Relaxed structures: Bi2GeO5

In Bi2GeO5, one O atom in 20 (site 3 of 4) was replaced by N, Cl or As. All runs used one cell of 32 atoms, in which the atoms and the lattice relaxed.

Bi2GeO5 (Cm), relaxed in PBEsol:
{"group": "Cm", "cell": {"a": 7.52, "b": 8.192, "c": 5.63, "beta": 131.84}, "sites": [["Bi", "4b", 0.4986, 0.2725, 0.9903], ["Ge", "2a", 0.4756, 0, 0.3758], ["O", "2a", 0.0323, 0.5, 0.1117], ["O", "2a", 0.192, 0, 0.2796], ["O", "2a", 0.228, 0.5, 0.7847], ["O", "4b", 0.4251, 0.2334, 0.2975]]}

Bi2GeO5 (Cm), relaxed in HSE06:
{"group": "Cm", "cell": {"a": 7.593, "b": 8.1, "c": 5.651, "beta": 129.71}, "sites": [["Bi", "4b", 0.4982, 0.2698, 0.9991], ["Ge", "2a", 0.1016, 0, 0.6239], ["O", "2a", 0.407, 0, 0.8506], ["O", "2a", 0.4223, 0.5, 0.7328], ["O", "2a", 0.446, 0.5, 0.2282], ["O", "4b", 0.1373, 0.232, 0.7196]]}

Bi2GeO5 (Cm), relaxed in HISS:
{"group": "Cm", "cell": {"a": 7.521, "b": 8.033, "c": 5.627, "beta": 129.9}, "sites": [["Bi", "4b", 0.0006, 0.2312, 0.0006], ["Ge", "2a", 0.099, 0, 0.6209], ["O", "2a", 0.4056, 0, 0.8456], ["O", "2a", 0.4248, 0.5, 0.7373], ["O", "2a", 0.4412, 0.5, 0.226], ["O", "4b", 0.1381, 0.232, 0.7209]]}

N substituting for O (site 3 of 4) in Bi2GeO5 (Cm), 1 in 20, spin-polarized, relaxed in PBEsol:
32
Lattice="0 8.2183 0 -0.0736 0 -8.3818 -7.5561 -4.1092 -4.0215" pbc="T T T"
Bi -7.589 -2.248 -12.341
Bi -7.589 2.248 -12.341
Ge -5.406 0 -9.85
O -5.494 -1.909 -9.547
O -7.193 0 -9.494
O -5.494 1.909 -9.547
O -3.438 4.109 -9.468
O -4.012 0 -8.714
Bi -3.802 2.25 -8.25
Bi -3.802 5.968 -8.25
O -1.222 0 -7.41
O -5.048 4.109 -7.366
Ge -1.659 0 -5.713
Ge -5.423 4.109 -5.653
O -1.743 1.925 -5.471
O -1.743 6.293 -5.471
O -5.496 -2.186 -5.342
O -3.424 0 -5.32
O -5.496 2.186 -5.342
O -7.172 4.109 -5.188
O -0.355 0 -4.455
O -4.015 4.109 -4.529
Bi -0.062 2.316 -4.192
Bi -0.062 5.902 -4.192
Bi -3.78 -1.86 -4.086
Bi -3.78 1.86 -4.086
N -1.203 4.109 -3.297
O -4.972 0 -3.188
Ge -1.594 4.109 -1.514
O -1.693 2.187 -1.177
O -1.693 6.031 -1.177
O -0.2 4.109 -0.376

N substituting for O (site 3 of 4) in Bi2GeO5 (Cm), 1 in 20, spin-polarized, relaxed in HSE06:
32
Lattice="0 8.1421 0 -0.2941 0 -8.6659 -7.7664 -4.071 -4.3549" pbc="T T T"
Bi -8.058 -2.206 -13.007
Bi -8.058 2.206 -13.007
Ge -5.72 0 -10.315
O -7.514 0 -9.958
O -5.811 -1.874 -9.915
O -5.811 1.874 -9.915
O -3.685 4.071 -9.828
O -4.25 0 -9.286
Bi -4.113 2.209 -8.675
Bi -4.113 5.933 -8.675
O -5.313 4.071 -7.694
O -1.443 0 -7.639
Ge -5.624 4.071 -5.983
Ge -1.823 0 -5.944
O -5.693 -2.172 -5.599
O -1.907 1.901 -5.635
O -5.693 2.172 -5.599
O -1.907 6.241 -5.635
O -3.58 0 -5.535
O -7.366 4.071 -5.506
O -4.172 4.071 -4.934
O -0.47 0 -4.734
Bi -3.991 -1.862 -4.367
Bi -3.991 1.862 -4.367
Bi -0.245 2.296 -4.375
Bi -0.245 5.846 -4.375
O -5.15 0 -3.37
N -1.332 4.071 -3.406
Ge -1.624 4.071 -1.605
O -1.709 2.181 -1.214
O -1.709 5.961 -1.214
O -0.178 4.071 -0.545

N substituting for O (site 3 of 4) in Bi2GeO5 (Cm), 1 in 20, spin-polarized, relaxed in HISS:
32
Lattice="0 8.0874 0 -0.255 0 -8.5852 -7.6866 -4.0437 -4.2816" pbc="T T T"
Bi -7.933 -2.188 -12.842
Bi -7.933 2.188 -12.842
Ge -5.636 0 -10.209
O -5.715 -1.859 -9.804
O -7.405 0 -9.815
O -5.715 1.859 -9.804
O -3.605 4.044 -9.707
O -4.168 0 -9.202
Bi -4.037 2.189 -8.574
Bi -4.037 5.898 -8.574
O -1.426 0 -7.573
O -5.26 4.044 -7.612
Ge -1.79 0 -5.891
Ge -5.563 4.044 -5.917
O -1.866 1.887 -5.571
O -1.866 6.201 -5.571
O -5.627 -2.157 -5.521
O -5.627 2.157 -5.521
O -3.524 0 -5.449
O -7.279 4.044 -5.404
O -4.115 4.044 -4.888
O -0.437 0 -4.703
Bi -3.941 -1.851 -4.302
Bi -3.941 1.851 -4.302
Bi -0.221 2.279 -4.325
Bi -0.221 5.809 -4.325
N -1.317 4.044 -3.375
O -5.122 0 -3.332
Ge -1.609 4.044 -1.59
O -1.685 2.167 -1.193
O -1.685 5.92 -1.193
O -0.17 4.044 -0.547

Cl substituting for O (site 3 of 4) in Bi2GeO5 (Cm), 1 in 20, relaxed in PBEsol:
32
Lattice="0 8.0382 0 -0.1372 0 -8.6344 -7.9539 -4.0191 -4.197" pbc="T T T"
Bi -7.975 -2.154 -12.653
Bi -7.975 2.154 -12.653
Ge -5.669 0 -10.255
O -7.852 4.019 -9.945
O -5.601 -1.855 -9.746
O -7.401 0 -9.698
O -5.601 1.855 -9.746
O -1.918 2.155 -9.561
O -1.918 5.884 -9.561
O -3.961 0 -9.52
O -3.568 4.019 -9.115
Bi -7.543 -2.185 -8.7
Bi -7.543 2.185 -8.7
Bi -3.782 1.871 -8.397
Bi -3.782 6.167 -8.397
O -1.88 0 -7.722
O -6.252 4.019 -7.675
Ge -1.857 0 -5.97
Ge -5.998 4.019 -5.933
O -3.806 0 -5.69
O -6.052 -2.166 -5.418
O -6.052 2.166 -5.418
O -4.249 4.019 -5.431
O -1.845 1.634 -5.218
O -7.69 4.019 -5.157
O -1.845 6.404 -5.218
Bi -4.079 -1.834 -4.434
Bi -4.079 1.834 -4.434
O -5.327 0 -3.369
Cl -1.816 4.019 -3.375
Ge -1.783 4.019 -1.191
O -0.115 4.019 -0.529

As substituting for O (site 3 of 4) in Bi2GeO5 (Cm), 1 in 20, spin-polarized, relaxed in PBEsol:
32
Lattice="0 7.4919 0 -0.5619 0 -9.199 -8.5559 -3.7459 -4.8367" pbc="T T T"
Ge -6.299 0 -11.153
O -8.232 0 -10.912
O -8.715 3.746 -10.913
O -6.446 -1.739 -10.524
O -6.446 1.739 -10.524
O -4.678 0 -10.205
O -4.465 3.746 -10.235
O -2.618 2.123 -9.806
O -2.618 5.369 -9.806
Bi -8.538 -1.891 -9.686
Bi -8.538 1.891 -9.686
Bi -0.592 1.771 -9.066
Bi -4.764 1.946 -9.082
Bi -4.764 5.546 -9.082
Bi -0.592 5.721 -9.066
O -6.628 3.746 -8.319
O -1.966 0 -8.2
Ge -6.513 3.746 -6.559
Ge -2.099 0 -6.464
O -4.033 0 -6.255
O -4.586 3.746 -6.337
O -8.385 3.746 -6.029
O -6.477 -2.104 -5.749
O -2.088 1.637 -5.704
O -6.477 2.104 -5.749
O -2.088 5.855 -5.704
Bi -4.403 -1.838 -4.987
Bi -4.403 1.838 -4.987
As -2.185 3.746 -3.798
O -5.374 0 -3.676
Ge -1.986 3.746 -1.458
O -0.141 3.746 -1.026

As substituting for O (site 3 of 4) in Bi2GeO5 (Cm), 1 in 20, spin-polarized, relaxed in HSE06:
32
Lattice="0 7.3377 0 -0.9657 0 -9.723 -8.9059 -3.6688 -5.4665" pbc="T T T"
Ge -6.823 0 -11.987
O -9.395 3.669 -12.001
O -8.891 0 -11.905
O -7.07 -1.613 -11.182
O -5.154 0 -11.176
O -7.07 1.613 -11.182
O -4.963 3.669 -10.966
Bi -9.305 -1.804 -10.738
Bi -9.305 1.804 -10.738
O -3.074 2.093 -10.465
O -3.074 5.244 -10.465
Bi -5.308 -1.873 -9.874
Bi -5.308 1.873 -9.874
Bi -1.057 1.767 -9.708
Bi -1.057 5.571 -9.708
O -6.733 3.669 -8.827
O -2.295 0 -8.685
Ge -6.729 3.669 -7.086
Ge -2.395 0 -6.953
O -4.337 0 -6.668
O -8.673 3.669 -6.685
O -4.841 3.669 -6.729
O -6.756 -2.065 -6.244
O -2.417 1.622 -6.186
O -6.756 2.065 -6.244
O -2.417 5.716 -6.186
Bi -4.716 -1.8 -5.438
Bi -4.716 1.8 -5.438
O -5.628 0 -3.987
As -2.449 3.669 -3.95
Ge -2.028 3.669 -1.628
O -0.189 3.669 -1.279

As substituting for O (site 3 of 4) in Bi2GeO5 (Cm), 1 in 20, spin-polarized, relaxed in HISS:
32
Lattice="0 7.2856 0 -0.9137 0 -9.662 -8.809 -3.6428 -5.392" pbc="T T T"
Ge -6.721 0 -11.901
O -9.255 3.643 -11.886
O -8.772 0 -11.765
O -6.952 -1.6 -11.098
O -5.06 0 -11.09
O -6.952 1.6 -11.098
O -4.868 3.643 -10.856
Bi -9.162 -1.804 -10.622
Bi -9.162 1.804 -10.622
O -2.991 2.082 -10.384
O -2.991 5.203 -10.384
Bi -5.208 -1.853 -9.794
Bi -5.208 1.853 -9.794
Bi -0.994 1.755 -9.63
Bi -0.994 5.53 -9.63
O -6.675 3.643 -8.761
O -2.254 0 -8.621
Ge -6.663 3.643 -7.037
Ge -2.35 0 -6.905
O -4.782 3.643 -6.681
O -4.281 0 -6.605
O -8.581 3.643 -6.582
O -6.676 -2.052 -6.2
O -6.676 2.052 -6.2
O -2.361 1.599 -6.13
O -2.361 5.686 -6.13
Bi -4.66 -1.788 -5.395
Bi -4.66 1.788 -5.395
O -5.598 0 -3.948
As -2.4 3.643 -3.906
Ge -2.001 3.643 -1.608
O -0.178 3.643 -1.244
